Trigonal GaSi5 from first principles

This crystal was modelled from GaAl5 (P-3m1) by replacing Al by Si.

The DFT code relaxed the cell in PBEsol, with the DFT code's soft PAW datasets, plane waves to 420 eV, Gaussian smearing of 0.1 eV. A copy was also relaxed with the machine-learned potential PET-MAD-S 1.6.

Computing times, on virtual CPUs of a shared AMD EPYC server
Method | k-points | One run
PBEsol | 14×14×3 | 16 s on 1 CPU
r2SCAN | 14×14×3 | 25 s on 1 CPU
HSE06 | 11×11×3 | 41 s on 2 CPUs
HSE12 | 11×11×3 | 52 s on 2 CPUs
PET-MAD-S 1.6 | n/a | under 1 s on 1 CPU
One run is the wall time to compute the 6-atom cell from scratch, at fixed geometry with those k-points, plus any analysis of its bands, orbitals and charges, which differs between methods.

A machine-learned potential finds that this structure, once disturbed, distorts and gains at least 192 meV per atom. The plasma energy is the unscreened one, from the bands' slopes on the Fermi surface, which was sampled on a fine grid of its own, and not on the k-mesh. It is not the plasmon's energy, which is shifted by transitions between bands. Among metals that have been measured, Drude fits to optical data mostly come within 10% of such values for simple and noble metals. They are up to about 40% lower for transition metals and their compounds, and lower still for strongly correlated ones. The mean over directions is a root mean square. The product ρλ of resistivity and mean free path follows from the Fermi surface alone, which was sampled on a fine grid of its own, and not on the k-mesh. It assumes one mean free path λ for all electrons, and gives neither ρ nor λ by itself. The smaller it is, the less resistivity a thin film's or wire's surfaces add. As a guide to real films it is rough: among metals that have been measured, fits to resistivity against thickness match it for some, and are larger for most, at times tenfold. The mean over directions is a harmonic one.

The crystal is trigonal (P-3m1). Its primitive cell in JSON:
{"lattice_angstrom": [[2.7339, 0.0, 0.0], [-1.3669, 2.3676, 0.0], [0.0, 0.0, 13.6557]], "species": ["Si", "Si", "Si", "Si", "Si", "Ga"], "fractional": [[0.0, 0.0, 0.5], [0.3333, 0.6667, 0.1828], [0.6667, 0.3333, 0.8172], [0.3333, 0.6667, 0.658], [0.6667, 0.3333, 0.342], [0.0, 0.0, 0.0]]}

Formation energy (eV/atom): PBEsol gives 0.362, PET-MAD-S 1.6 gives 0.649
Volume per atom (Å³): PBEsol gives 14.73, PET-MAD-S 1.6 gives 14.66
Drude plasma energy (mean over directions), in eV: PBEsol gives 13.44
Resistivity times mean free path, ρλ (mean over directions), in 10⁻¹⁶ Ω m²: PBEsol gives 4.36

It has no band gap in PBEsol, and the states at the Fermi level are mainly Si p and Si s. It has none in HSE06 or HSE12 either.

At 0 K, PBEsol finds it unstable, with imaginary vibration at the zone centre (down to 51i cm⁻¹). In PBEsol it is unstable against its elements.